Relaxed structures: CdSe

Biaxial strain was applied to CdSe in the (0001) plane. Positive strain is tensile. The atoms and the rest of the lattice relaxed, so that the only stress is the imposed one.

CdSe (P63mc), -1.6% biaxial strain in the (0001) plane, relaxed in PBEsol (VASP):
{"group": "P6_3mc", "cell": {"a": 4.239, "c": 7.134}, "sites": [["Cd", "2b", "1/3", "2/3", 0.0035], ["Se", "2b", "1/3", "2/3", 0.3724]]}

CdSe (P63mc), -0.8% biaxial strain in the (0001) plane, relaxed in PBEsol (VASP):
{"group": "P6_3mc", "cell": {"a": 4.274, "c": 7.082}, "sites": [["Cd", "2b", "1/3", "2/3", 0.0018], ["Se", "2b", "1/3", "2/3", 0.3741]]}

CdSe (P63mc), +0.8% biaxial strain in the (0001) plane, relaxed in PBEsol (VASP):
{"group": "P6_3mc", "cell": {"a": 4.343, "c": 6.979}, "sites": [["Cd", "2b", "1/3", "2/3", 0.9984], ["Se", "2b", "1/3", "2/3", 0.3775]]}

CdSe (P63mc), +1.6% biaxial strain in the (0001) plane, relaxed in PBEsol (VASP):
{"group": "P6_3mc", "cell": {"a": 4.377, "c": 6.929}, "sites": [["Cd", "2b", "1/3", "2/3", 0.9968], ["Se", "2b", "1/3", "2/3", 0.3791]]}

CdSe (P63mc), +1.6% biaxial strain in the (0001) plane, other dimensions held, relaxed in PBEsol (VASP):
{"group": "P6_3mc", "cell": {"a": 4.377, "c": 7.031}, "sites": [["Cd", "2b", "1/3", "2/3", 0.9984], ["Se", "2b", "1/3", "2/3", 0.3775]]}
